Relaxed structures: Nb6AlIn

The amount of Ta in Nb6AlIn was varied, by putting it in place of one Nb atom in cells of 32, 16 and 8 atoms. In each cell the atoms and the lattice relaxed.

Nb6AlIn (Pm-3), relaxed in LAK (VASP):
{"group": "Pm-3", "cell": {"a": 5.324}, "sites": [["Al", "1b", 0.5, 0.5, 0.5], ["In", "1a", 0, 0, 0], ["Nb", "6f", 0, 0.5, 0.2599]]}

Nb6AlIn (Pm-3), relaxed in optB88-vdW (CP2K):
{"group": "Pm-3", "cell": {"a": 5.279}, "sites": [["Al", "1b", 0.5, 0.5, 0.5], ["In", "1a", 0, 0, 0], ["Nb", "6f", 0, 0.5, 0.2591]]}

Ta substituting for Nb in Nb6AlIn (Pm-3), 4.17% Ta, relaxed in PBE (VASP):
{"group": "Imm2", "cell": {"a": 10.501, "b": 10.51, "c": 10.534}, "sites": [["Al", "4c", 0.248, 0.5, 0.7489], ["Al", "4c", 0.2484, 0, 0.7507], ["In", "4d", 0, 0.2489, 0.4987], ["In", "4d", 0, 0.2505, 0.0019], ["Nb", "2a", 0, 0, 0.1299], ["Nb", "2a", 0, 0, 0.3684], ["Nb", "2a", 0, 0, 0.6288], ["Nb", "2a", 0, 0, 0.8732], ["Nb", "2b", 0, 0.5, 0.1336], ["Nb", "2b", 0, 0.5, 0.37], ["Nb", "2b", 0, 0.5, 0.6232], ["Nb", "8e", 0.1266, 0.2514, 0.7504], ["Nb", "8e", 0.1313, 0.2492, 0.2502], ["Nb", "8e", 0.249, 0.3807, 0.9999], ["Nb", "8e", 0.2498, 0.1215, 0.9996], ["Ta", "2b", 0, 0.5, 0.8723]]}

Ta substituting for Nb in Nb6AlIn (Pm-3), 4.17% Ta, relaxed in optB88-vdW (CP2K):
{"group": "Imm2", "cell": {"a": 10.538, "b": 10.551, "c": 10.572}, "sites": [["Al", "4c", 0.2482, 0.5, 0.7493], ["Al", "4c", 0.2489, 0, 0.7503], ["In", "4d", 0, 0.2492, 0.4993], ["In", "4d", 0, 0.2503, 0.0013], ["Nb", "2a", 0, 0, 0.1298], ["Nb", "2a", 0, 0, 0.3693], ["Nb", "2a", 0, 0, 0.6292], ["Nb", "2a", 0, 0, 0.8719], ["Nb", "2b", 0, 0.5, 0.1325], ["Nb", "2b", 0, 0.5, 0.3699], ["Nb", "2b", 0, 0.5, 0.6248], ["Nb", "8e", 0.1276, 0.2516, 0.7505], ["Nb", "8e", 0.1308, 0.2492, 0.2502], ["Nb", "8e", 0.249, 0.3805, 0.9997], ["Nb", "8e", 0.2498, 0.1208, 0.9997], ["Ta", "2b", 0, 0.5, 0.872]]}

Ta substituting for Nb in Nb6AlIn (Pm-3), 8.33% Ta, relaxed in PBE (VASP):
{"group": "Fmm2", "cell": {"a": 10.488, "b": 10.507, "c": 10.555}, "sites": [["Al", "8d", 0.2485, 0, 0.4995], ["In", "8c", 0, 0.2498, 0.7506], ["Nb", "4a", 0, 0, 0.1204], ["Nb", "4a", 0, 0, 0.3753], ["Nb", "4a", 0, 0, 0.8819], ["Nb", "16e", 0.1286, 0.2489, 0.5006], ["Nb", "16e", 0.2491, 0.12, 0.7495], ["Ta", "4a", 0, 0, 0.6219]]}

Ta substituting for Nb in Nb6AlIn (Pm-3), 8.33% Ta, relaxed in optB88-vdW (CP2K):
{"group": "Fmm2", "cell": {"a": 10.522, "b": 10.547, "c": 10.589}, "sites": [["Al", "8d", 0.2483, 0, 0.0004], ["In", "8c", 0, 0.2498, 0.7494], ["Nb", "4a", 0, 0, 0.1238], ["Nb", "4a", 0, 0, 0.3796], ["Nb", "4a", 0, 0, 0.6187], ["Nb", "16e", 0.1288, 0.2489, 0.9993], ["Nb", "16e", 0.2491, 0.1198, 0.7506], ["Ta", "4a", 0, 0, 0.8784]]}

Ta substituting for Nb in Nb6AlIn (Pm-3), 16.7% Ta, relaxed in PBE (VASP):
8
Lattice="3.7519 0 3.7519 3.6942 0 -3.6942 0 5.2502 0" pbc="T T T"
Nb 1.856 1.374 -1.838
Nb 1.856 3.876 -1.838
Nb 4.619 0 -0.886
Al 3.73 2.625 0.036
Nb 2.808 0 0.924
Ta 0.962 2.625 0.962
Nb 2.794 2.625 2.794
In 3.742 0 3.742

Ta substituting for Nb in Nb6AlIn (Pm-3), 16.7% Ta, relaxed in LAK (VASP):
8
Lattice="3.827 0 3.827 3.7226 0 -3.7226 0 5.3003 0" pbc="T T T"
Nb 1.872 1.408 -1.851
Nb 1.872 3.892 -1.851
Nb 4.694 0 -0.889
Al 3.78 2.65 0.057
Nb 2.834 0 0.972
Ta 0.98 2.65 0.98
Nb 2.853 2.65 2.853
In 3.817 0 3.817

Ta substituting for Nb in Nb6AlIn (Pm-3), 16.7% Ta, relaxed in optB88-vdW (CP2K):
8
Lattice="3.7565 0 3.7565 3.7094 0 -3.7094 0 5.2706 0" pbc="T T T"
Nb 1.865 1.379 -1.844
Nb 1.865 3.891 -1.844
Nb 4.625 0 -0.891
Al 3.74 2.635 0.031
Nb 2.818 0 0.916
Ta 0.965 2.635 0.965
Nb 2.795 2.635 2.795
In 3.746 0 3.746
